CaCdGeP2 (P63mc)

The starting structure is that of CaGa2P2 (P6_3/mmc), with Ga replaced by equal parts of Cd and Ge in one ordered arrangement.

Method
We optimised the atoms and lattice with plane-wave PBEsol, keeping the symmetry. We then ran the hybrid HSE06 on the result. For comparison we relaxed it with the machine-learned potential SevenNet-l3i5 and r2SCAN.

Computing times, on virtual CPUs of a shared Intel Xeon (Granite Rapids) server
Method | k-points | One run
PBEsol | 7×7×2 | 41 s on 1 CPU
r2SCAN | 7×7×2 | 43 s on 1 CPU
HSE06 | 4×4×1 | 98 s on 1 CPU
SevenNet-l3i5 | n/a | under 1 s on 1 CPU
One run is the wall time to compute the 10-atom cell from scratch, at fixed geometry with those k-points, plus any analysis of its bands, orbitals and charges, which differs between methods.

The formation energy's elemental references include orthorhombic P.

Structure
The crystal is hexagonal (P63mc). Its primitive cell in POSCAR format:
CaCdGeP2
1.0
1.9785 0 3.4269
1.9785 0 -3.4269
0 16.7064 0
P Ca Ge Cd
4 2 2 2
Direct
0.6667 0.3333 0.3905
0.3333 0.6667 0.6054
0.3333 0.6667 0.8905
0.6667 0.3333 0.1054
0 0 0.0107
0 0 0.5107
0.6667 0.3333 0.826
0.3333 0.6667 0.326
0.3333 0.6667 0.1675
0.6667 0.3333 0.6675

Ca has 6 P at 2.78 to 3.04 Å; Cd has 1 Ge at 2.65 and 3 P at 2.51 Å.

Stability
At 0 K, PBEsol finds no imaginary vibration at the zone centre.

Properties
Property | PBEsol | HSE06 | SevenNet-l3i5 | r2SCAN
Band gap (eV) | 0.00 | 0.54 | n/a | 0.19
Formation energy (eV/atom) | −0.442 | n/a | −0.426 | −0.521
Volume per atom (Å³) | 22.65 | n/a | 23.86 | 23.33
Bulk modulus (GPa) | 54 | n/a | 41 | 56
Shear modulus (GPa) | n/a | n/a | 14 | 30
Debye temperature from elasticity (K) | n/a | n/a | 217 | 312
Highest TO phonon at Γ (cm⁻¹) | 305 | n/a | 266 | 311

It has no band gap in PBEsol.